Relaxed structures: SrPb3Te4

One point defect at a time was put into SrPb3Te4: Sr vacancy; Te vacancy (next to 5 Pb and 1 Sr). The perfect cell has 32 atoms. Its lattice was held, and the atoms relaxed.

A neutral Sr vacancy in SrPb3Te4 (Cmmm), 32-atom cell, spin-polarized, relaxed in r2SCAN:
{"group": "Immm", "cell": {"a": 9.32, "b": 13.184, "c": 18.613}, "sites": [["Pb", "2b", 0, 0.5, 0.5], ["Pb", "2d", 0, 0.5, 0], ["Pb", "4j", 0, 0.5, 0.2586], ["Pb", "16o", 0.2466, 0.2488, 0.124], ["Sr", "2c", 0, 0, 0.5], ["Sr", "4i", 0, 0, 0.2479], ["Te", "4g", 0, 0.2545, 0], ["Te", "4h", 0, 0.2522, 0.5], ["Te", "8l", 0, 0.2521, 0.2509], ["Te", "8m", 0.2454, 0.5, 0.3753], ["Te", "8m", 0.2471, 0.5, 0.1249]]}

A neutral Sr vacancy in SrPb3Te4 (Cmmm), 32-atom cell, spin-polarized, relaxed in PBEsol:
{"group": "Immm", "cell": {"a": 9.191, "b": 12.999, "c": 18.333}, "sites": [["Pb", "2b", 0, 0.5, 0.5], ["Pb", "2d", 0, 0.5, 0], ["Pb", "4j", 0, 0.5, 0.2585], ["Pb", "16o", 0.2464, 0.2488, 0.124], ["Sr", "2c", 0, 0, 0.5], ["Sr", "4i", 0, 0, 0.2478], ["Te", "4g", 0, 0.2527, 0], ["Te", "4h", 0, 0.2523, 0.5], ["Te", "8l", 0, 0.2524, 0.2512], ["Te", "8m", 0.2462, 0.5, 0.1253], ["Te", "8m", 0.2472, 0.5, 0.3764]]}

A neutral Te vacancy (next to 5 Pb and 1 Sr) in SrPb3Te4 (Cmmm), 32-atom cell, relaxed in r2SCAN:
{"group": "Imm2", "cell": {"a": 9.32, "b": 18.613, "c": 13.184}, "sites": [["Pb", "2a", 0, 0, 0.4983], ["Pb", "2b", 0, 0.5, 0.5429], ["Pb", "4d", 0, 0.2491, 0.5003], ["Pb", "8e", 0.2455, 0.3762, 0.7397], ["Pb", "8e", 0.2464, 0.3764, 0.2431], ["Sr", "2a", 0, 0, 0.0002], ["Sr", "2b", 0, 0.5, 0.0044], ["Sr", "4d", 0, 0.2482, 0.0018], ["Te", "2a", 0, 0, 0.2513], ["Te", "2a", 0, 0, 0.7479], ["Te", "2b", 0, 0.5, 0.2516], ["Te", "4d", 0, 0.2465, 0.2531], ["Te", "4d", 0, 0.2504, 0.749], ["Te", "8e", 0.2424, 0.3766, 0.5026], ["Te", "8e", 0.2485, 0.1248, 0.5014]]}

A neutral Te vacancy (next to 5 Pb and 1 Sr) in SrPb3Te4 (Cmmm), 32-atom cell, relaxed in PBEsol:
{"group": "Imm2", "cell": {"a": 9.191, "b": 18.333, "c": 12.999}, "sites": [["Pb", "2a", 0, 0, 0.4987], ["Pb", "2b", 0, 0.5, 0.5396], ["Pb", "4d", 0, 0.249, 0.4999], ["Pb", "8e", 0.2449, 0.3771, 0.7426], ["Pb", "8e", 0.2466, 0.3756, 0.246], ["Sr", "2a", 0, 0, 0.9993], ["Sr", "2b", 0, 0.5, 0.007], ["Sr", "4d", 0, 0.2481, 0.0014], ["Te", "2a", 0, 0, 0.2509], ["Te", "2a", 0, 0, 0.7469], ["Te", "2b", 0, 0.5, 0.2565], ["Te", "4d", 0, 0.246, 0.2527], ["Te", "4d", 0, 0.2504, 0.7484], ["Te", "8e", 0.2419, 0.3766, 0.4999], ["Te", "8e", 0.2485, 0.1247, 0.4987]]}
